Crystal record: Ca3CdN2I2 (Cmm2)

Ca3CdN2I2 was built from Mg3CdN2I2 (Cmm2; itself made from CdZn3Se4 by substitution) by replacing Mg by Ca.

How was it computed?
VASP relaxed the cell in PBEsol, with PBE PAW potentials (N, Ca_sv, Cd, I), a 520 eV cutoff, Gaussian smearing of 0.02 eV. That geometry also served for the hybrid HSE06@PBE (GPAW). A copy was also relaxed with the machine-learned potential PET-OMat-S.

Computing times, on virtual CPUs of a shared server
Method | k-points | One run
PBEsol (VASP) | 5×5×4 | not given
GLLB-SC (GPAW) | 5×5×4 | 5.2 min on 2 CPUs
HSE06@PBE (GPAW) | 3×3×3 | 1.9 min on 4 CPUs
PET-OMat-S | n/a | under 1 s on 1 CPU
One run is the wall time to compute the 8-atom cell from scratch, at fixed geometry with those k-points, plus any analysis of its bands, orbitals and charges, which differs between methods.

Spin-orbit coupling is left out of the properties listed below, though the crystal holds I. The formation energy's elemental references include the I2 molecule.

Where are the atoms?
The crystal is orthorhombic (Cmm2). Its primitive cell in POSCAR format:
Ca3CdN2I2
1.0
3.9398 0 3.9903
-3.9398 0 3.9903
0 -7.0745 0
N Ca Cd I
2 3 1 2
Direct
0.2576 0.7424 0.2421
0.7424 0.2576 0.2421
0.5 0.5 0.0587
0 0.5 0.4062
0.5 0 0.4062
0 0 0.1648
0.7639 0.7639 0.74
0.2361 0.2361 0.74

What is known of its stability?
At 0 K, PET-OMat-S finds a vibration that is very soft or unstable.

What does the calculation predict?
Property | Method and value
Band gap (eV) | PBEsol gives 0.50, HSE06@PBE gives 1.61
Formation energy (eV/atom) | PBEsol gives −0.874, PET-OMat-S gives −0.843
Volume per atom (Å³) | PBEsol gives 27.80, PET-OMat-S gives 29.36
Bulk modulus (GPa) | PET-OMat-S gives 31

In PBEsol the gap is direct; the valence edge is mainly N p. GLLB-SC in the program GPAW disagrees on the band gap, giving 2.21 eV.